Relaxed structures: Al

In pure Al, one Al atom in 27 was replaced by Ag or Hg. All runs used one cell of 27 atoms, in which the atoms and the lattice relaxed.

Ag substituting for Al in Al (Fm-3m), 1 in 27, relaxed in r2SCAN (VASP):
{"group": "Fm-3m", "cell": {"a": 11.984}, "sites": [["Ag", "4a", 0, 0, 0], ["Al", "24e", 0, 0, 0.3336], ["Al", "32f", 0.167, 0.167, 0.333], ["Al", "48h", 0, 0.1671, 0.1671]]}

Ag substituting for Al in Al (Fm-3m), 1 in 27, relaxed in PBE (VASP):
{"group": "Fm-3m", "cell": {"a": 12.134}, "sites": [["Ag", "4a", 0, 0, 0], ["Al", "24e", 0, 0, 0.3334], ["Al", "32f", 0.1671, 0.1671, 0.3329], ["Al", "48h", 0, 0.167, 0.167]]}

Hg substituting for Al in Al (Fm-3m), 1 in 27, relaxed in r2SCAN (VASP):
{"group": "Fm-3m", "cell": {"a": 12.037}, "sites": [["Al", "24e", 0, 0, 0.3333], ["Al", "32f", 0.1669, 0.1669, 0.3331], ["Al", "48h", 0, 0.1689, 0.1689], ["Hg", "4a", 0, 0, 0]]}

Hg substituting for Al in Al (Fm-3m), 1 in 27, relaxed in PBE (VASP):
{"group": "Fm-3m", "cell": {"a": 12.193}, "sites": [["Al", "24e", 0, 0, 0.3331], ["Al", "32f", 0.1668, 0.1668, 0.3332], ["Al", "48h", 0, 0.169, 0.169], ["Hg", "4a", 0, 0, 0]]}
